Relaxed structures: ZrN

One point defect at a time was put into ZrN: N vacancy; Zr vacancy. The perfect cell has 54 atoms. Its lattice was held, and the atoms relaxed.

A neutral N vacancy in ZrN (Fm-3m), 54-atom cell, relaxed in PBEsol (Quantum ESPRESSO):
{"group": "Fm-3m", "cell": {"a": 13.655}, "sites": [["N", "24e", 0, 0, 0.1658], ["N", "32f", 0.1671, 0.1671, 0.1671], ["N", "48i", 0, 0.1666, 0.3334], ["Zr", "4a", 0, 0, 0], ["Zr", "24e", 0, 0, 0.3289], ["Zr", "32f", 0.1659, 0.1659, 0.3341], ["Zr", "48h", 0, 0.1674, 0.1674]]}

A neutral Zr vacancy in ZrN (Fm-3m), 54-atom cell, relaxed in PBEsol (Quantum ESPRESSO):
{"group": "Fm-3m", "cell": {"a": 13.655}, "sites": [["N", "4b", 0, 0, 0.5], ["N", "24e", 0, 0, 0.1726], ["N", "32f", 0.1667, 0.1667, 0.1667], ["N", "48i", 0, 0.1676, 0.3324], ["Zr", "24e", 0, 0, 0.3371], ["Zr", "32f", 0.1666, 0.1666, 0.3334], ["Zr", "48h", 0, 0.1632, 0.1632]]}
